Relaxed structures: Mo2IrO6

Hydrostatic pressure was applied to Mo2IrO6. The atoms and the lattice relaxed at each pressure.

Mo2IrO6 (P-3m1), at 2.5 GPa, spin-polarized, not the ground state, relaxed in r2SCAN:
{"group": "P-3m1", "cell": {"a": 3.506, "c": 8.331}, "sites": [["Ir", "1b", 0, 0, 0.5], ["Mo", "2d", "1/3", "2/3", 0.1697], ["O", "2c", 0, 0, 0.254], ["O", "2d", "1/3", "2/3", 0.4227], ["O", "2d", "1/3", "2/3", 0.9136]]}

Mo2IrO6 (P-3m1), at 2.5 GPa, spin-polarized, not the ground state, relaxed in PBEsol:
{"group": "P-3m1", "cell": {"a": 3.481, "c": 8.304}, "sites": [["Ir", "1b", 0, 0, 0.5], ["Mo", "2d", "1/3", "2/3", 0.169], ["O", "2c", 0, 0, 0.2539], ["O", "2d", "1/3", "2/3", 0.4217], ["O", "2d", "1/3", "2/3", 0.9139]]}

Mo2IrO6 (P-3m1), at 5 GPa, spin-polarized, not the ground state, relaxed in r2SCAN:
{"group": "P-3m1", "cell": {"a": 3.496, "c": 8.308}, "sites": [["Ir", "1b", 0, 0, 0.5], ["Mo", "2d", "1/3", "2/3", 0.1697], ["O", "2c", 0, 0, 0.2538], ["O", "2d", "1/3", "2/3", 0.4228], ["O", "2d", "1/3", "2/3", 0.9136]]}

Mo2IrO6 (P-3m1), at 5 GPa, spin-polarized, not the ground state, relaxed in PBEsol:
{"group": "P-3m1", "cell": {"a": 3.471, "c": 8.283}, "sites": [["Ir", "1b", 0, 0, 0.5], ["Mo", "2d", "1/3", "2/3", 0.1689], ["O", "2c", 0, 0, 0.2538], ["O", "2d", "1/3", "2/3", 0.4218], ["O", "2d", "1/3", "2/3", 0.9139]]}

Mo2IrO6 (P-3m1), at 7.5 GPa, spin-polarized, not the ground state, relaxed in r2SCAN:
{"group": "P-3m1", "cell": {"a": 3.487, "c": 8.286}, "sites": [["Ir", "1b", 0, 0, 0.5], ["Mo", "2d", "1/3", "2/3", 0.1696], ["O", "2c", 0, 0, 0.2537], ["O", "2d", "1/3", "2/3", 0.4228], ["O", "2d", "1/3", "2/3", 0.9136]]}

Mo2IrO6 (P-3m1), at 7.5 GPa, spin-polarized, not the ground state, relaxed in PBEsol:
{"group": "P-3m1", "cell": {"a": 3.461, "c": 8.263}, "sites": [["Ir", "1b", 0, 0, 0.5], ["Mo", "2d", "1/3", "2/3", 0.1688], ["O", "2c", 0, 0, 0.2537], ["O", "2d", "1/3", "2/3", 0.4218], ["O", "2d", "1/3", "2/3", 0.914]]}

Mo2IrO6 (P-3m1), at 10 GPa, spin-polarized, not the ground state, relaxed in r2SCAN:
{"group": "P-3m1", "cell": {"a": 3.479, "c": 8.265}, "sites": [["Ir", "1b", 0, 0, 0.5], ["Mo", "2d", "1/3", "2/3", 0.1695], ["O", "2c", 0, 0, 0.2536], ["O", "2d", "1/3", "2/3", 0.4228], ["O", "2d", "1/3", "2/3", 0.9136]]}

Mo2IrO6 (P-3m1), at 10 GPa, spin-polarized, not the ground state, relaxed in PBEsol:
{"group": "P-3m1", "cell": {"a": 3.452, "c": 8.244}, "sites": [["Ir", "1b", 0, 0, 0.5], ["Mo", "2d", "1/3", "2/3", 0.1687], ["O", "2c", 0, 0, 0.2537], ["O", "2d", "1/3", "2/3", 0.4218], ["O", "2d", "1/3", "2/3", 0.914]]}
